Relaxed structures: CdHg2Zn3Se6

Superlattices of CdHg2Zn3Se6 and CdHg2Zn3S6 were built with (001) interfaces. Each has n planes of Se and then n of S, and n was varied. Indices refer to the conventional cell of the ordered crystal (Cm). On the hexagonal axes of the simpler crystal in which Cd and Hg aren't told apart, (001) is of the type {0001}. Each stands free: its atoms and lattice relaxed, so the two kinds of layer share one in-plane lattice. The two pure crystals are given unstrained, in the same structure.

CdHg2Zn3Se6 (Cm), relaxed in r2SCAN (VASP):
{"group": "Cm", "cell": {"a": 7.218, "b": 12.5, "c": 7.303, "beta": 109.27}, "sites": [["Cd", "2a", 0.335, 0, 0.0043], ["Hg", "4b", 0.3373, 0.3332, 0.0104], ["Se", "2a", 0.4522, 0.5, 0.8518], ["Se", "2a", 0.4626, 0, 0.3882], ["Se", "4b", 0.4503, 0.1658, 0.8519], ["Se", "4b", 0.4642, 0.3332, 0.3937], ["Zn", "2a", 0.3307, 0.5, 0.4979], ["Zn", "4b", 0.333, 0.1658, 0.4979]]}

CdHg2Zn3Se3S3 (Cm), 1 + 1 superlattice, relaxed in PBE (VASP):
{"group": "Cm", "cell": {"a": 7.111, "b": 12.315, "c": 7.256, "beta": 109.07}, "sites": [["Cd", "2a", 0.1613, 0.5, 0.9838], ["Hg", "4b", 0.1596, 0.1667, 0.9785], ["S", "2a", 0.0369, 0.5, 0.6111], ["S", "4b", 0.0353, 0.1667, 0.606], ["Se", "2a", 0.0486, 0, 0.1508], ["Se", "4b", 0.0512, 0.3343, 0.1509], ["Zn", "2a", 0.1718, 0, 0.5111], ["Zn", "4b", 0.1695, 0.3339, 0.5112]]}

CdHg2Zn3Se3S3 (Cm), 2 + 2 superlattice, relaxed in r2SCAN (VASP):
{"group": "Cm", "cell": {"a": 7.049, "b": 12.211, "c": 13.704, "beta": 99.88}, "sites": [["Cd", "2a", 0.3319, 0, 0.9968], ["Cd", "2a", 0.3325, 0.5, 0.4991], ["Hg", "4b", 0.3306, 0.3333, 0.9925], ["Hg", "4b", 0.3318, 0.1667, 0.4961], ["S", "2a", 0.0243, 0.5, 0.5694], ["S", "2a", 0.2704, 0.5, 0.3106], ["S", "4b", 0.0222, 0.1657, 0.5694], ["S", "4b", 0.2698, 0.1666, 0.3078], ["Se", "2a", 0.0274, 0, 0.0802], ["Se", "2a", 0.2669, 0, 0.8014], ["Se", "4b", 0.0261, 0.3339, 0.08], ["Se", "4b", 0.2661, 0.3334, 0.7981], ["Zn", "2a", 0.0778, 0.5, 0.7408], ["Zn", "2a", 0.0851, 0, 0.2608], ["Zn", "4b", 0.0816, 0.1661, 0.7408], ["Zn", "4b", 0.0887, 0.3338, 0.2607]]}

CdHg2Zn3Se3S3 (Cm), 2 + 2 superlattice, relaxed in PBE (VASP):
{"group": "Cm", "cell": {"a": 7.14, "b": 12.366, "c": 13.829, "beta": 99.91}, "sites": [["Cd", "2a", 0.3322, 0, 0.9968], ["Cd", "2a", 0.3329, 0.5, 0.4992], ["Hg", "4b", 0.3311, 0.3333, 0.9935], ["Hg", "4b", 0.3322, 0.1667, 0.4969], ["S", "2a", 0.0247, 0.5, 0.5687], ["S", "2a", 0.2705, 0.5, 0.3107], ["S", "4b", 0.0219, 0.1655, 0.5687], ["S", "4b", 0.2696, 0.1667, 0.3081], ["Se", "2a", 0.0279, 0, 0.0793], ["Se", "2a", 0.2669, 0, 0.8012], ["Se", "4b", 0.0257, 0.3342, 0.0794], ["Se", "4b", 0.2661, 0.3333, 0.7984], ["Zn", "2a", 0.0781, 0.5, 0.7407], ["Zn", "2a", 0.0855, 0, 0.2606], ["Zn", "4b", 0.0811, 0.166, 0.7407], ["Zn", "4b", 0.088, 0.3339, 0.2607]]}

CdHg2Zn3S6 (Cm), relaxed in r2SCAN (VASP):
{"group": "Cm", "cell": {"a": 6.878, "b": 11.92, "c": 6.99, "beta": 109.13}, "sites": [["Cd", "2a", 0.1652, 0.5, 0.9951], ["Hg", "4b", 0.1623, 0.1667, 0.9876], ["S", "2a", 0.0372, 0.5, 0.6111], ["S", "2a", 0.0492, 0, 0.1512], ["S", "4b", 0.0352, 0.1667, 0.6054], ["S", "4b", 0.0509, 0.3342, 0.1509], ["Zn", "2a", 0.169, 0, 0.5018], ["Zn", "4b", 0.1663, 0.3339, 0.5015]]}

CdHg2Zn3S6 (Cm), relaxed in PBE (VASP):
{"group": "Cm", "cell": {"a": 6.964, "b": 12.063, "c": 7.045, "beta": 109.23}, "sites": [["Cd", "2a", 0.1656, 0.5, 0.996], ["Hg", "4b", 0.1632, 0.1667, 0.9896], ["S", "2a", 0.0371, 0.5, 0.6113], ["S", "2a", 0.0483, 0, 0.1495], ["S", "4b", 0.0351, 0.1667, 0.6056], ["S", "4b", 0.0506, 0.3344, 0.1493], ["Zn", "2a", 0.1693, 0, 0.5015], ["Zn", "4b", 0.166, 0.3339, 0.5013]]}
